Trigonal Co7PtNi2 from first principles

Co7PtNi2 was modelled from Co7PdNi2 (P3m1; itself made from Co by substitution) by replacing Pd by Rh, then replacing Rh by Pt.

VASP relaxed the cell in r2SCAN, with PBE PAW potentials (Co, Ni, Pt), a 500 eV cutoff, Gaussian smearing of 0.1 eV. A copy was also relaxed with PBEsol (VASP) and the machine-learned potential MACE-MPA-0.

Computing times, on virtual CPUs of a shared AMD EPYC server
Method | k-points | One run
r2SCAN (VASP) | 15×15×2 | not given
r2SCAN (GPAW) | 15×15×2 | 22 min on 8 CPUs
PBEsol (VASP) | 15×15×2 | not given
MVS (VASP) | 15×15×2 | not given
MACE-MPA-0 | n/a | under 1 s on 1 CPU
PBEsol+DMFT (w2dynamics) | 20×20×2 | not given
One run is the wall time to compute the 10-atom cell from scratch, at fixed geometry with those k-points, plus any analysis of its bands, orbitals and charges, which differs between methods. DMFT's k-points and times are for primitive cells, which can have fewer atoms, and one run covers its bands and all the iterations of its loop.

r2SCAN tends to overstate a metal's moments. The spins were started parallel, and another order may lie lower.

data_Co7PtNi2
_symmetry_space_group_name_H-M 'P3m1'
_symmetry_Int_Tables_number 156
_cell_length_a 2.54
_cell_length_b 2.54
_cell_length_c 20.301
_cell_angle_alpha 90
_cell_angle_beta 90
_cell_angle_gamma 120
loop_
_atom_site_label
_atom_site_fract_x
_atom_site_fract_y
_atom_site_fract_z
Co1 0.3333 0.6667 0.0516
Co2 0.3333 0.6667 0.2476
Co3 0.3333 0.6667 0.4439
Co4 0.6667 0.3333 0.5387
Co5 0.6667 0.3333 0.7609
Co6 0.3333 0.6667 0.8558
Co7 0.6667 0.3333 0.9565
Ni1 0.6667 0.3333 0.15
Ni2 0.6667 0.3333 0.3451
Pt1 0.3333 0.6667 0.6499

Formation energy (eV/atom): r2SCAN gives 0.012, PBEsol gives 0.036, MACE-MPA-0 gives 0.036
Spin moment per atom (μB): r2SCAN gives 1.45, PBEsol gives 1.31
Volume per atom (Å³): r2SCAN gives 11.35, PBEsol gives 11.04, MACE-MPA-0 gives 11.62
Bulk modulus (GPa): MACE-MPA-0 gives 201

It has no band gap in r2SCAN, and the states at the Fermi level are mainly Co d and Ni d. Dynamical mean-field theory (PBEsol+DMFT in w2dynamics; U = 7.3 eV and J = 0.88 eV on Co d; U = 8.5 eV and J = 0.93 eV on Ni d) describes the paramagnet at 600 K. Such results depend on U and J. The paramagnet is a metal whose quasiparticles are damped, so its mass enhancement is rough. It has a mass enhancement of 2.4 and unscreened d moments of up to 1.1 μB.

At 0 K, MACE-MPA-0 finds no imaginary vibration at the zone centre.